Trigonal PbCdF4 from first principles

The starting structure is that of CdF2 (Fm-3m), with half of the Cd replaced by Pb in one ordered arrangement.

The geometry is from PBE (VASP, 520 eV cutoff) under symmetry constraints. Values from the machine-learned potential PET-MAD-S 1.6 follow a separate relaxation.

Computing times, on virtual CPUs of a shared server
Method | k-points | One run
PBE (VASP) | 7×7×7 | 74 s on 1 CPU
MS2 (VASP) | 7×7×7 | 4.7 min on 1 CPU
PET-MAD-S 1.6 | n/a | under 1 s on 1 CPU
One run is the wall time to compute the 6-atom cell from scratch, at fixed geometry with those k-points, plus any analysis of its bands, orbitals and charges, which differs between methods.

The crystal is trigonal (R-3m). Its primitive cell in fractional coordinates:
a, b, c = 4.084, 4.084, 6.97 Å; α, β, γ = 107.04°, 107.04°, 60°
F 0.3818 0.3818 0.1454
F 0.1305 0.1305 0.3916
F 0.8695 0.8695 0.6084
F 0.6182 0.6182 0.8546
Cd 0.5 0.5 0.5
Pb 0 0 0

Cd has 8 F at 2.33 to 2.46 Å; Pb has 8 F at 2.54 to 2.57 Å.

Method | Formation energy (eV/atom) | Bulk modulus (GPa) | Shear modulus (GPa)
PBE | −2.268 | 79 | 20
PET-MAD-S 1.6 | −2.525 | 88 | 23

At 0 K, PBE finds no imaginary vibration at the zone centre.